Relaxed structures from a DFT study of Ga on As's site in As2Se3 (C2/m)

They can include metastable forms and reference structures, such as a clean host or a free molecule. Learned potentials proposed many of the starting structures, and made any amorphous part.

A periodic cell (As19GaSe30, charge -2), relaxed in r2SCAN+rVV10 with forces of up to 0.19 eV/Å left:
50
Lattice="-0.8078 0 9.4708 6.8407 -9.333 0.0162 6.8407 9.333 0.0162" pbc="T T T"
Se 4.968 -1.82 0.308
Se 11.88 0.004 0.335
Se 4.965 1.828 0.308
Se 5.049 -5.492 0.379
Se 5.046 5.499 0.383
As 9.617 -3.672 1.331
As 9.588 0.005 1.292
As 9.618 3.68 1.33
As 2.612 -1.859 1.384
As 2.61 1.865 1.386
Se 7.03 -7.352 2.73
Se 7.038 -3.645 2.712
Se 7.049 0.003 2.679
Se 7.041 3.653 2.71
Se 7.032 7.356 2.729
Se 10.284 -1.831 3.203
Se 10.284 1.836 3.206
Se 3.381 -3.756 3.269
Se 3.394 0.004 3.251
Se 3.377 3.76 3.27
As 7.948 -5.543 4.082
As 8.02 -1.836 4.054
Ga 1.162 0 4.149
As 8.019 1.843 4.053
As 7.952 5.548 4.082
As 4.664 -1.86 5.347
As 12.61 0.003 5.307
As 4.664 1.87 5.349
As 4.871 -5.597 5.419
As 4.873 5.604 5.423
Se 9.476 -3.659 6.285
Se 2.454 -1.873 6.269
Se 2.454 1.881 6.272
Se 9.477 3.667 6.287
Se 9.515 0.002 6.406
Se 5.77 -3.702 6.719
Se 5.654 0.005 6.72
Se 5.776 3.708 6.719
Se 5.987 -7.419 6.808
Se 5.987 7.425 6.81
As 10.173 -1.731 8.022
As 10.173 1.736 8.024
As 3.257 0.003 8.174
As 3.329 -3.729 8.265
As 3.329 3.736 8.265
Se 7.855 -5.569 9.216
Se 7.921 -1.873 9.154
Se 7.919 1.879 9.153
Se 7.854 5.572 9.217
Se 0.918 0.001 9.275

A periodic cell (As19GaSe30), relaxed in r2SCAN+rVV10 with forces of up to 0.15 eV/Å left:
50
Lattice="-0.8078 0 9.4708 6.8407 -9.333 0.0162 6.8407 9.333 0.0162" pbc="T T T"
Se 5.014 -5.534 0.29
Se 4.939 -1.873 0.277
Se 11.907 0 0.331
Se 4.939 1.881 0.274
Se 5.013 5.536 0.285
As 9.472 -3.736 1.333
As 9.474 3.742 1.334
As 2.666 -1.838 1.394
As 9.573 0.001 1.358
As 2.665 1.846 1.39
Se 7.1 -3.72 2.717
Se 7.149 0.003 2.692
Se 7.102 3.729 2.723
Se 3.713 0.002 3.019
Se 7.1 -7.554 3.067
Se 7.102 7.566 3.079
Se 3.441 -3.729 3.196
Se 10.323 -1.871 3.227
Se 10.325 1.873 3.23
Se 3.439 3.731 3.195
As 8.083 -1.859 4.079
As 8.083 1.864 4.079
As 8.063 -5.576 4.165
Ga 1.638 0.01 4.179
As 8.068 5.584 4.172
As 4.808 -5.593 5.422
As 4.78 -1.864 5.367
As 11.621 0.002 5.424
As 4.774 1.861 5.362
As 4.803 5.594 5.419
Se 2.452 1.794 6.147
Se 2.461 -1.8 6.155
Se 9.411 -3.684 6.292
Se 9.415 3.688 6.295
Se 9.416 0.002 6.351
Se 5.724 0.001 6.723
Se 5.777 -7.461 6.782
Se 5.725 -3.667 6.779
Se 5.719 3.665 6.772
Se 5.773 7.462 6.782
As 3.26 -3.775 8.216
As 10.178 -1.849 8.201
As 3.221 -0.002 8.196
As 10.18 1.852 8.206
As 3.259 3.775 8.217
Se 7.801 -5.547 9.225
Se 7.846 -1.842 9.213
Se 0.957 -0.001 9.189
Se 7.848 1.845 9.212
Se 7.803 5.548 9.225

A periodic cell (As19GaSe30, charge -1, net moment 1 μB), relaxed in r2SCAN+rVV10:
50
Lattice="-0.8078 0 9.4708 6.8407 -9.333 0.0162 6.8407 9.333 0.0162" pbc="T T T"
Se 5.03 -5.534 0.294
Se 4.961 -1.862 0.305
Se 11.924 0.004 0.321
Se 4.96 1.871 0.306
Se 5.026 5.544 0.295
As 9.515 -3.739 1.299
As 9.591 0.003 1.329
As 9.518 3.747 1.299
As 2.653 -1.831 1.414
As 2.652 1.835 1.414
Se 7.088 -3.679 2.698
Se 7.136 0.005 2.673
Se 7.094 3.686 2.699
Se 7.064 -7.43 2.859
Se 7.064 7.434 2.859
Se 3.554 0.004 3.104
Se 3.432 -3.738 3.194
Se 10.334 -1.869 3.213
Se 10.336 1.874 3.213
Se 3.429 3.743 3.191
As 8.017 -5.583 4.091
As 8.089 -1.85 4.056
As 8.091 1.856 4.058
As 8.02 5.59 4.092
Ga 1.355 0.001 4.217
As 4.848 -5.571 5.421
As 4.755 -1.841 5.372
As 11.772 0.002 5.416
As 4.755 1.85 5.372
As 4.847 5.579 5.42
Se 2.498 -1.829 6.218
Se 2.499 1.838 6.22
Se 9.448 -3.7 6.287
Se 9.525 0.003 6.312
Se 9.449 3.707 6.288
Se 5.733 0.005 6.728
Se 5.837 -7.439 6.778
Se 5.762 -3.684 6.762
Se 5.762 3.692 6.761
Se 5.837 7.442 6.779
As 3.29 -3.728 8.194
As 10.22 -1.853 8.172
As 3.246 0.003 8.22
As 10.221 1.857 8.172
As 3.285 3.732 8.194
Se 7.829 -5.553 9.194
Se 7.89 -1.83 9.17
Se 0.961 0 9.209
Se 7.892 1.835 9.171
Se 7.83 5.559 9.196

A periodic cell (As19GaSe30, charge -2), relaxed in r2SCAN+rVV10:
50
Lattice="-0.8078 0 9.4708 6.8407 -9.333 0.0162 6.8407 9.333 0.0162" pbc="T T T"
Se 5.034 -1.799 0.258
Se 5.028 1.8 0.258
Se 4.972 -5.606 0.358
Se 11.761 -0.002 0.422
Se 4.965 5.605 0.362
As 9.481 -3.779 1.323
As 2.731 -1.807 1.268
As 9.455 0.001 1.309
As 2.727 1.802 1.271
As 9.489 3.78 1.318
Se 7.052 -7.458 2.694
Se 6.972 -3.776 2.665
Se 6.931 0.001 2.716
Se 6.978 3.772 2.657
Se 7.054 7.45 2.688
Se 3.402 -3.775 3.161
Se 10.146 -1.852 3.183
Se 3.422 -0.001 3.184
Se 10.149 1.849 3.183
Se 3.399 3.772 3.16
As 7.999 -5.6 4.018
As 7.9 -1.868 4.011
As 1.177 -0.001 4.015
As 7.904 1.874 4.008
As 8.001 5.6 4.013
As 4.982 -5.678 5.535
As 11.745 -0.004 5.5
As 4.968 5.674 5.531
As 5.031 -2.01 5.571
As 5.022 2.02 5.563
Se 9.527 -3.699 6.297
Se 2.748 -1.861 6.288
Se 9.47 0 6.295
Se 2.743 1.859 6.289
Se 9.539 3.698 6.298
Se 5.868 -7.551 6.847
Se 5.787 0.007 6.799
Se 5.863 7.542 6.846
Se 5.874 -3.872 6.912
Se 5.867 3.874 6.909
Ga 3.42 -0.002 8.04
As 3.365 -3.751 8.191
As 10.122 -1.865 8.209
As 10.127 1.861 8.206
As 3.354 3.75 8.196
Se 7.854 -5.639 9.145
Se 7.82 -1.881 9.111
Se 1.057 -0.004 9.147
Se 7.824 1.883 9.107
Se 7.861 5.632 9.141

A periodic cell (As19GaSe30), relaxed in r2SCAN+rVV10:
50
Lattice="-0.8078 0 9.4708 6.8407 -9.333 0.0162 6.8407 9.333 0.0162" pbc="T T T"
Se 5.023 -5.608 0.319
Se 5.032 -1.82 0.252
Se 11.849 0 0.341
Se 5.033 1.82 0.255
Se 5.024 5.604 0.32
As 9.541 -3.729 1.323
As 2.719 -1.853 1.293
As 9.535 -0.001 1.306
As 2.724 1.851 1.294
As 9.542 3.727 1.322
Se 7.063 -7.473 2.72
Se 7.043 -3.749 2.705
Se 7.033 -0.002 2.717
Se 7.044 3.747 2.705
Se 7.06 7.469 2.719
Se 3.448 -3.739 3.225
Se 10.268 -1.868 3.224
Se 3.457 -0.001 3.217
Se 10.266 1.863 3.219
Se 3.447 3.732 3.225
As 8.038 -5.617 4.077
As 8.018 -1.879 4.057
As 1.209 -0.003 4.057
As 8.016 1.876 4.056
As 8.04 5.615 4.076
As 4.828 -5.612 5.407
As 4.808 -1.883 5.374
As 11.683 -0.001 5.443
As 4.809 1.88 5.376
As 4.83 5.607 5.409
Se 9.444 -3.732 6.314
Se 2.612 -1.817 6.342
Se 9.447 -0.003 6.311
Se 2.612 1.811 6.343
Se 9.443 3.729 6.314
Se 5.809 -3.727 6.746
Se 5.815 3.721 6.748
Se 5.808 -7.467 6.783
Se 5.633 -0.001 6.824
Se 5.809 7.464 6.78
Ga 3.322 -0.002 8.147
As 3.377 -3.739 8.19
As 10.195 -1.864 8.17
As 10.195 1.858 8.169
As 3.381 3.737 8.19
Se 7.886 -5.614 9.182
Se 7.868 -1.875 9.17
Se 1.044 -0.005 9.189
Se 7.868 1.868 9.172
Se 7.883 5.609 9.18

A periodic cell (As19GaSe30, charge -1, atomic moments summing to 0.5 μB), relaxed in r2SCAN+rVV10:
50
Lattice="-0.8078 0 9.4708 6.8407 -9.333 0.0162 6.8407 9.333 0.0162" pbc="T T T"
Se 5.024 -1.794 0.236
Se 5.023 1.797 0.236
Se 5.008 -5.608 0.324
Se 5.003 5.608 0.324
Se 11.808 -0.001 0.352
As 9.507 -3.755 1.32
As 2.718 -1.829 1.291
As 9.49 0 1.317
As 2.715 1.826 1.29
As 9.51 3.755 1.32
Se 7.092 -7.464 2.725
Se 7.052 -3.766 2.719
Se 7.032 0.001 2.75
Se 7.056 3.764 2.715
Se 7.092 7.458 2.726
Se 3.464 -3.748 3.19
Se 10.24 -1.87 3.189
Se 3.447 -0.001 3.206
Se 10.242 1.867 3.188
Se 3.461 3.745 3.189
As 8.069 -5.608 4.072
As 8.012 -1.877 4.069
As 1.203 -0.001 4.058
As 8.013 1.876 4.067
As 8.071 5.606 4.071
As 4.883 -5.63 5.448
As 11.684 -0.002 5.445
As 4.873 5.629 5.443
As 4.896 -1.919 5.468
As 4.892 1.924 5.464
Se 9.461 -3.731 6.294
Se 2.651 -1.836 6.321
Se 9.438 -0.001 6.292
Se 2.649 1.835 6.322
Se 9.469 3.73 6.295
Se 5.796 -7.503 6.796
Se 5.815 -3.774 6.809
Se 5.716 0.002 6.828
Se 5.811 3.775 6.805
Se 5.792 7.495 6.794
Ga 3.342 0 8.098
As 3.359 -3.747 8.191
As 10.156 -1.87 8.195
As 10.159 1.868 8.194
As 3.356 3.743 8.192
Se 7.857 -5.63 9.165
Se 7.827 -1.88 9.166
Se 1.041 -0.003 9.179
Se 7.83 1.879 9.165
Se 7.859 5.625 9.164

A periodic cell (As19GaSe30), relaxed in r2SCAN+rVV10:
50
Lattice="-0.8078 0 9.4708 6.8407 -9.333 0.0162 6.8407 9.333 0.0162" pbc="T T T"
Se 5.012 -5.607 0.324
Se 5.091 -1.92 0.327
Se 5.089 1.92 0.328
Se 5.009 5.604 0.324
Se 11.835 0.001 0.368
As 9.498 -3.721 1.329
As 2.735 -1.871 1.326
As 9.515 0 1.341
As 2.734 1.871 1.324
As 9.502 3.721 1.327
Se 7.059 -3.776 2.731
Se 7.013 0 2.694
Se 7.062 3.775 2.732
Se 7.135 -7.467 2.783
Se 7.136 7.462 2.78
Se 3.496 -3.747 3.22
Se 10.229 -1.856 3.228
Se 3.496 -0.001 3.229
Se 10.231 1.852 3.228
Se 3.494 3.744 3.218
As 7.969 -1.878 4.051
As 1.272 -0.003 4.132
As 7.972 1.876 4.052
As 8.121 -5.642 4.168
As 8.122 5.639 4.168
As 4.834 -5.627 5.424
As 4.701 -1.905 5.355
As 11.679 -0.002 5.448
As 4.7 1.904 5.355
As 4.835 5.625 5.423
Se 9.441 -3.705 6.322
Se 2.525 -1.883 6.291
Se 9.447 -0.002 6.33
Se 2.523 1.882 6.288
Se 9.441 3.703 6.321
Se 5.765 -3.729 6.746
Se 5.762 3.728 6.747
Se 5.806 -7.484 6.809
Se 5.805 7.48 6.809
Se 5.498 0.001 6.853
As 3.335 -3.792 8.177
As 10.181 -1.86 8.203
As 10.183 1.856 8.201
As 3.332 3.789 8.177
Ga 3.551 -0.001 8.433
Se 1.185 -0.003 9.139
Se 7.855 -5.614 9.21
Se 7.848 -1.874 9.176
Se 7.85 1.871 9.178
Se 7.858 5.61 9.21

A periodic cell (As19GaSe30, charge -2), relaxed in r2SCAN+rVV10:
50
Lattice="-0.8078 0 9.4708 6.8407 -9.333 0.0162 6.8407 9.333 0.0162" pbc="T T T"
Se 5.011 -5.601 0.228
Se 4.979 5.627 0.202
Se 5.147 -1.94 0.253
Se 11.852 -0.003 0.304
Se 5.157 2.049 0.339
As 2.768 -1.892 1.132
As 9.306 -3.654 1.273
As 2.813 1.911 1.346
As 9.574 3.597 1.431
As 9.554 0.165 1.492
Se 7.057 -3.617 2.612
Se 6.959 0.095 2.601
Se 7.015 3.824 2.672
Se 7.189 7.455 2.756
Se 7.26 -7.544 2.884
Se 10.328 1.898 3.05
Se 3.567 -3.746 3.184
Se 3.655 0.012 3.208
Se 10.175 -1.784 3.265
Se 3.595 3.716 3.277
As 7.856 -1.831 3.969
As 8.168 5.662 4.14
As 1.419 -0.051 4.172
As 7.247 1.926 4.194
As 8.317 -5.908 4.506
As 4.786 1.958 5.013
As 4.702 -1.925 5.268
As 4.775 5.668 5.321
As 4.74 -5.637 5.37
As 11.466 0.012 5.397
Se 2.508 -1.909 6.156
Se 9.378 -3.69 6.26
Se 2.152 1.91 6.273
Se 9.34 3.709 6.319
Se 9.259 0.033 6.361
Se 5.761 -3.807 6.639
Se 5.706 3.781 6.609
Se 5.497 0.047 6.72
Se 5.741 7.548 6.679
Se 5.65 -7.512 6.76
As 3.288 -3.851 8.084
As 3.275 3.84 8.056
As 10.135 -1.844 8.24
As 10.118 1.808 8.155
Ga 3.784 0.074 8.487
Se 1.381 0.079 9.01
Se 7.805 -1.925 9.128
Se 7.863 5.713 9.102
Se 7.808 1.886 9.214
Se 7.822 -5.598 9.263

A periodic cell (As19GaSe30, charge -2), relaxed in r2SCAN+rVV10:
50
Lattice="-0.8078 0 9.4708 6.8407 -9.333 0.0162 6.8407 9.333 0.0162" pbc="T T T"
Se 5.052 1.785 0.11
Se 5.062 -1.942 0.208
Se 4.967 -5.647 0.271
Se 11.854 0 0.31
Se 5.031 5.558 0.262
As 2.74 1.843 1.123
As 2.786 -1.871 1.341
As 9.391 3.674 1.284
As 9.625 -3.613 1.436
As 9.572 -0.159 1.501
Se 6.974 -0.09 2.635
Se 7.021 -3.815 2.717
Se 7.055 3.651 2.715
Se 7.182 -7.466 2.795
Se 7.258 7.502 2.908
Se 10.369 -1.904 3.047
Se 3.645 -0.011 3.187
Se 3.605 -3.724 3.286
Se 10.21 1.772 3.273
Se 3.564 3.737 3.251
As 7.897 1.842 4.011
As 8.15 -5.631 4.152
As 7.347 -1.911 4.222
As 1.424 0.042 4.154
As 8.364 5.84 4.441
As 4.932 -1.929 5.114
As 4.769 -5.665 5.345
As 4.755 1.937 5.251
As 11.492 -0.02 5.422
As 4.72 5.612 5.361
Se 2.568 1.84 6.213
Se 9.366 3.675 6.244
Se 9.341 -3.724 6.327
Se 2.238 -1.87 6.431
Se 9.288 -0.054 6.388
Se 5.776 3.78 6.642
Se 5.741 -7.538 6.71
Se 5.74 -3.782 6.659
Se 5.619 -0.061 6.695
Se 5.679 7.475 6.745
As 3.255 -3.767 8.061
Ga 3.486 -0.122 8.088
As 3.309 3.781 8.115
As 10.136 -1.835 8.164
As 10.138 1.844 8.266
Se 7.864 -5.739 9.087
Se 1.155 -0.069 9.146
Se 7.842 -1.915 9.23
Se 7.812 1.93 9.171
Se 7.827 5.584 9.263

A periodic cell (As19GaSe30), relaxed in r2SCAN+rVV10:
50
Lattice="-0.8078 0 9.4708 6.8407 -9.333 0.0162 6.8407 9.333 0.0162" pbc="T T T"
Se 4.97 -5.596 0.258
Se 4.977 5.626 0.255
Se 5.155 -2.015 0.42
Se 11.816 0.018 0.389
Se 5.157 2.04 0.411
As 9.425 -3.681 1.305
As 2.765 -1.88 1.276
As 9.483 0.019 1.315
As 2.763 1.903 1.264
As 9.412 3.717 1.311
Se 7.052 -3.741 2.648
Se 6.957 0.012 2.616
Se 7.042 3.766 2.649
Se 7.12 -7.44 2.748
Se 7.12 7.472 2.751
Se 3.498 -3.74 3.185
Se 10.159 -1.828 3.197
Se 3.496 0.011 3.183
Se 10.155 1.858 3.198
Se 3.505 3.768 3.201
As 7.88 -1.856 3.984
As 7.877 1.884 3.986
As 1.25 0.017 4.085
As 8.136 -5.685 4.192
As 8.137 5.718 4.194
As 4.588 1.962 5.234
As 4.599 -1.919 5.26
As 4.819 -5.614 5.382
As 11.683 0.016 5.425
As 4.81 5.644 5.371
Se 2.386 -1.925 6.122
Se 2.386 1.956 6.124
Se 9.414 -3.668 6.317
Se 9.445 0.014 6.288
Se 9.419 3.699 6.314
Se 5.726 3.75 6.649
Se 5.727 -3.72 6.668
Se 5.799 -7.468 6.779
Se 5.363 0.013 6.778
Se 5.799 7.498 6.774
As 3.29 -3.842 8.122
As 3.296 3.868 8.117
As 10.164 -1.815 8.181
As 10.159 1.844 8.186
Ga 3.818 0.011 8.671
Se 1.405 0.016 8.986
Se 7.822 -1.856 9.13
Se 7.817 1.879 9.126
Se 7.837 -5.578 9.174
Se 7.829 5.605 9.176

A periodic cell (As39GaSe60, charge -2), relaxed in r2SCAN+rVV10:
100
Lattice="-13.6814 0 -0.0324 -6.0329 9.333 -9.487 -6.0329 -9.333 -9.487" pbc="T T T"
Se -13.791 -0.013 -18.661
As -16.089 0.124 -17.507
Se -18.67 -0.013 -16.277
Se -11.794 -1.902 -16.193
Se -11.687 1.799 -15.989
Se -15.307 1.888 -15.918
Se -22.169 -0.04 -15.827
Se -15.371 -1.829 -15.728
As -17.615 -1.86 -14.857
As -10.804 -3.75 -14.836
As -10.712 -0.098 -14.773
As -18.251 1.874 -14.735
As -10.504 3.463 -14.426
As -20.677 1.888 -13.88
As -20.858 -1.913 -13.679
As -14.097 -3.739 -13.612
As -14.168 -0.01 -13.6
As -14.115 3.749 -13.609
Se -16.321 -3.723 -12.667
Se -16.338 3.741 -12.656
Se -9.494 5.647 -12.72
Se -9.43 -5.603 -12.644
Se -9.365 -1.813 -12.643
Se -16.381 0.017 -12.64
Se -9.792 1.865 -12.617
Se -19.951 3.744 -12.357
Se -19.839 -3.754 -12.289
Se -13.096 -1.835 -12.252
Se -13.064 5.596 -12.256
Se -13.094 -5.601 -12.238
Se -20.014 0.011 -12.246
Se -13.192 1.868 -12.17
As -8.798 3.675 -10.977
As -15.55 1.851 -10.865
As -8.666 -7.492 -10.782
As -15.525 -1.904 -10.76
Ga -8.556 -0.115 -10.824
As -15.543 5.589 -10.827
As -15.518 -5.541 -10.704
As -8.66 -3.789 -10.745
As -8.661 7.473 -10.723
Se -10.989 -3.669 -9.891
Se -10.956 0.017 -9.858
Se -17.864 5.617 -9.862
Se -10.966 -7.479 -9.759
Se -17.883 -1.9 -9.789
Se -17.929 1.883 -9.794
Se -11.06 3.756 -9.776
Se -11.001 7.423 -9.815
Se -17.891 -5.587 -9.731
Se -7.844 1.836 -9.365
Se -14.653 -7.444 -9.152
Se -7.757 -5.586 -9.157
Se -14.624 -3.717 -9.202
Se -7.791 -1.849 -9.216
Se -14.672 0.008 -9.169
Se -14.681 3.728 -9.189
Se -7.815 5.572 -9.227
Se -14.651 7.464 -9.189
As -10.172 -1.87 -8.304
As -10.154 5.611 -8.262
As -16.997 0.041 -8.179
As -10.112 1.827 -8.24
As -17.007 3.705 -8.239
As -16.956 7.454 -8.198
As -16.99 -7.486 -8.104
As -17.181 -3.7 -8.109
As -10.032 -5.709 -8.023
Se -12.644 -5.571 -6.798
Se -5.74 -3.608 -6.799
Se -12.587 -1.878 -6.779
Se -12.572 1.866 -6.763
Se -12.573 5.613 -6.751
Se -5.8 0.103 -6.748
Se -5.797 3.759 -6.719
Se -16.227 1.89 -6.368
Se -9.339 -3.741 -6.28
Se -16.258 -1.817 -6.292
Se -9.334 -0.001 -6.324
Se -9.316 3.729 -6.274
Se -16.206 5.6 -6.293
Se -16.094 -5.652 -6.222
As -11.593 -3.728 -5.403
As -4.86 -1.843 -5.41
As -11.558 0.006 -5.396
As -4.789 1.898 -5.367
As -11.548 3.723 -5.388
As -14.919 -3.701 -4.222
As -8.025 -1.845 -4.111
As -14.877 0 -4.131
As -8.093 1.887 -4.144
As -14.835 3.721 -4.12
Se -10.27 -1.858 -3.186
Se -10.309 1.852 -3.19
Se -3.419 0.032 -3.147
Se -13.862 -1.863 -2.807
Se -13.826 1.86 -2.776
Se -7.047 0.017 -2.738
As -9.498 0.033 -1.328
Se -11.819 0.026 -0.296

A periodic cell (As39GaSe60, charge -2), relaxed in r2SCAN+rVV10:
100
Lattice="-13.6814 0 -0.0324 -6.0329 9.333 -9.487 -6.0329 -9.333 -9.487" pbc="T T T"
Se -13.817 0.029 -18.648
As -16.107 -0.111 -17.504
Se -18.697 0.025 -16.273
Se -11.801 1.909 -16.188
Se -11.702 -1.829 -16.028
Se -15.313 -1.872 -15.912
Se -22.199 0.048 -15.819
Se -15.406 1.845 -15.741
As -17.647 1.88 -14.875
As -10.732 0.083 -14.78
As -10.816 3.771 -14.84
As -18.258 -1.851 -14.721
As -10.54 -3.517 -14.508
As -20.67 -1.881 -13.854
As -20.913 1.913 -13.708
As -14.15 -3.746 -13.62
As -14.191 0.015 -13.583
As -14.101 3.744 -13.589
Se -9.487 -5.636 -12.72
Se -16.361 -3.724 -12.655
Se -9.419 1.846 -12.681
Se -9.788 -1.844 -12.571
Se -16.404 0.007 -12.627
Se -16.327 3.747 -12.649
Se -9.445 5.634 -12.649
Se -13.099 -5.58 -12.253
Se -19.949 -3.74 -12.32
Se -20.058 -0.001 -12.253
Se -19.883 3.748 -12.287
Se -13.21 -1.853 -12.178
Se -13.115 1.843 -12.234
Se -13.095 5.605 -12.223
As -8.82 -3.654 -10.965
As -15.569 -1.841 -10.862
Ga -8.666 0.03 -10.919
As -15.563 -5.581 -10.829
As -15.553 1.902 -10.765
As -8.691 3.768 -10.763
As -8.673 7.484 -10.769
As -8.684 -7.474 -10.714
As -15.535 5.573 -10.737
Se -17.887 -5.616 -9.852
Se -11.017 3.668 -9.881
Se -11.014 -7.413 -9.828
Se -11.078 -3.751 -9.781
Se -17.95 -1.872 -9.806
Se -11.019 -0.007 -9.846
Se -17.905 1.931 -9.788
Se -17.883 5.617 -9.757
Se -10.972 7.472 -9.756
Se -7.883 -1.827 -9.339
Se -7.852 1.804 -9.289
Se -14.672 -7.439 -9.183
Se -7.844 -5.579 -9.199
Se -14.705 -3.711 -9.201
Se -14.696 0 -9.173
Se -14.657 3.729 -9.183
Se -7.775 5.58 -9.165
Se -14.659 7.472 -9.156
As -10.172 -5.601 -8.264
As -10.207 1.86 -8.331
As -16.987 -7.429 -8.195
As -17.038 -3.68 -8.24
As -10.144 -1.829 -8.229
As -17.026 -0.015 -8.182
As -17.121 3.718 -8.124
As -17.01 7.493 -8.124
As -10.046 5.723 -8.015
Se -12.616 -5.599 -6.757
Se -12.609 -1.857 -6.776
Se -5.827 -0.051 -6.766
Se -12.61 1.895 -6.768
Se -12.641 5.588 -6.78
Se -5.821 -3.732 -6.736
Se -5.745 3.686 -6.747
Se -16.264 -1.864 -6.383
Se -16.222 -5.577 -6.299
Se -9.364 -3.722 -6.298
Se -9.37 -0.007 -6.322
Se -16.272 1.837 -6.327
Se -9.349 3.747 -6.27
Se -16.119 5.652 -6.255
As -11.591 -3.713 -5.408
As -4.826 -1.863 -5.392
As -11.592 0.012 -5.412
As -4.862 1.882 -5.409
As -11.59 3.744 -5.388
As -14.901 3.708 -4.181
As -14.854 -3.714 -4.109
As -8.095 -1.874 -4.122
As -14.877 0.005 -4.089
As -8.059 1.857 -4.109
Se -10.305 -1.852 -3.158
Se -10.293 1.863 -3.186
Se -3.422 -0.017 -3.139
Se -13.836 -1.854 -2.752
Se -13.865 1.877 -2.771
Se -7.06 -0.011 -2.733
As -9.5 -0.019 -1.313
Se -11.834 -0.004 -0.285

A periodic cell (As19GaSe30, charge -2), relaxed in r2SCAN+rVV10:
50
Lattice="-0.8078 0 9.4708 6.8407 -9.333 0.0162 6.8407 9.333 0.0162" pbc="T T T"
Se 5.194 -5.667 0.113
Se 11.861 -0.196 0.189
Se 5.084 1.733 0.227
Se 4.932 5.5 0.199
Se 5.072 -2.099 0.576
As 9.493 -3.788 1.246
As 9.483 -0.084 1.214
As 2.721 1.762 1.231
As 2.712 -1.882 1.32
As 9.424 3.557 1.402
Se 7.076 -7.523 2.548
Se 7.209 3.509 2.562
Se 7.041 -3.896 2.798
Se 7.122 -0.135 2.767
Se 7.074 7.402 2.843
Se 3.463 3.596 3.042
Se 10.285 -2.05 3.099
Se 3.449 -0.06 3.058
Se 10.38 1.76 3.247
Se 3.537 -3.658 3.45
As 8.101 -5.757 4.021
As 1.195 -0.003 4
As 8.094 1.779 4.019
As 8.102 -1.98 4.112
As 8.159 5.829 4.477
As 4.701 -4.96 5.184
As 4.736 5.51 5.348
As 11.843 -0.028 5.41
As 5.353 1.901 5.446
Se 9.535 -0.061 6.112
Se 2.987 1.583 6.099
Se 9.336 -3.924 6.208
As 4.191 -1.061 6.207
Se 1.81 -1.985 6.268
Se 9.494 3.728 6.32
Se 5.604 -3.216 6.603
Se 5.884 -7.663 6.787
Se 6.454 0.318 6.798
Se 5.891 3.855 6.785
Se 5.554 7.288 6.878
As 10.064 -1.9 8.013
As 10.482 1.83 8.079
As 3.32 3.568 8.081
As 3.289 -3.925 8.242
Ga 3.652 -0.288 8.471
Se 7.851 -5.751 8.996
Se 1.205 -0.266 9.082
Se 7.66 -1.901 9.223
Se 7.925 1.846 9.216
Se 7.829 5.396 9.243

A periodic cell (As19GaSe30), relaxed in r2SCAN+rVV10:
50
Lattice="-0.8078 0 9.4708 6.8407 -9.333 0.0162 6.8407 9.333 0.0162" pbc="T T T"
Se 5.045 1.842 0.214
Se 5.029 -5.616 0.325
Se 5.064 -1.832 0.274
Se 11.828 -0.008 0.338
Se 4.999 5.599 0.283
As 9.501 -3.727 1.301
As 2.728 -1.86 1.296
As 9.515 0.005 1.305
As 2.726 1.854 1.26
As 9.547 3.723 1.309
Se 7.085 -7.478 2.739
Se 7.046 -3.758 2.708
Se 7.013 0.019 2.698
Se 7.037 3.762 2.689
Se 7.083 7.47 2.696
Se 3.448 -3.734 3.223
Se 10.238 -1.853 3.192
Se 3.483 -0.003 3.225
Se 10.246 1.865 3.208
Se 3.469 3.745 3.191
As 7.988 -1.875 4.036
As 7.995 1.883 4.045
As 8.087 -5.634 4.1
As 1.235 0.001 4.058
As 8.033 5.619 4.065
As 4.744 1.896 5.323
As 4.85 -5.609 5.41
As 4.809 -1.877 5.363
As 11.677 0.002 5.432
As 4.81 5.622 5.392
Se 9.416 -3.705 6.286
Se 9.439 0.017 6.3
Se 2.562 1.828 6.28
Se 9.46 3.735 6.309
Se 2.63 -1.809 6.359
Se 5.829 -3.725 6.738
Se 5.774 3.736 6.719
Se 5.811 -7.478 6.78
Se 5.602 0.032 6.793
Se 5.789 7.47 6.78
As 3.355 3.748 8.141
As 3.405 -3.742 8.185
As 10.173 -1.857 8.168
Ga 3.377 -0.045 8.184
As 10.181 1.861 8.162
Se 7.858 1.89 9.149
Se 7.859 -5.624 9.176
Se 7.841 -1.867 9.159
Se 1.078 -0.007 9.159
Se 7.906 5.62 9.173
